Relaxed structures: SnMoS2Se2

In SnMoS2Se2 at 4 GPa, every Mo atom was replaced by W or Re. Each began in the structure of SnMoS2Se2, and the atoms and the lattice relaxed at 4 GPa within its symmetry.

SnWS2Se2 (Pm), at 4 GPa, relaxed in r2SCAN+rVV10:
{"group": "Pm", "cell": {"a": 5.479, "b": 3.473, "c": 6.609, "beta": 92.69}, "sites": [["S", "1a", 0.7361, 0, 0.6967], ["S", "1b", 0.7465, 0.5, 0.1522], ["Se", "1a", 0.2762, 0, 0.3037], ["Se", "1b", 0.2642, 0.5, 0.8543], ["Sn", "1b", 0.0086, 0.5, 0.5004], ["W", "1a", 0.9685, 0, 0.9925]]}

SnWS2Se2 (Pm), at 4 GPa, relaxed in rVV10:
{"group": "Pm", "cell": {"a": 5.481, "b": 3.526, "c": 6.788, "beta": 93.26}, "sites": [["S", "1a", 0.7273, 0, 0.7036], ["S", "1b", 0.7436, 0.5, 0.1476], ["Se", "1a", 0.284, 0, 0.3016], ["Se", "1b", 0.2665, 0.5, 0.8573], ["Sn", "1b", 0.0123, 0.5, 0.4989], ["W", "1a", 0.9662, 0, 0.991]]}

SnReS2Se2 (Pm), at 4 GPa, relaxed in r2SCAN+rVV10:
{"group": "Pm", "cell": {"a": 5.361, "b": 3.389, "c": 6.615, "beta": 93.42}, "sites": [["Re", "1a", 0.9855, 0, 0.9971], ["S", "1a", 0.7279, 0, 0.6998], ["S", "1b", 0.7485, 0.5, 0.1494], ["Se", "1a", 0.2798, 0, 0.3021], ["Se", "1b", 0.2715, 0.5, 0.8482], ["Sn", "1b", 0.9867, 0.5, 0.5035]]}

SnReS2Se2 (Pm), at 4 GPa, relaxed in rVV10:
{"group": "Pm", "cell": {"a": 5.378, "b": 3.44, "c": 6.792, "beta": 94.1}, "sites": [["Re", "1a", 0.9869, 0, 0.9973], ["S", "1a", 0.7221, 0, 0.7047], ["S", "1b", 0.7465, 0.5, 0.1452], ["Se", "1a", 0.2864, 0, 0.2997], ["Se", "1b", 0.2745, 0.5, 0.8497], ["Sn", "1b", 0.9836, 0.5, 0.5034]]}
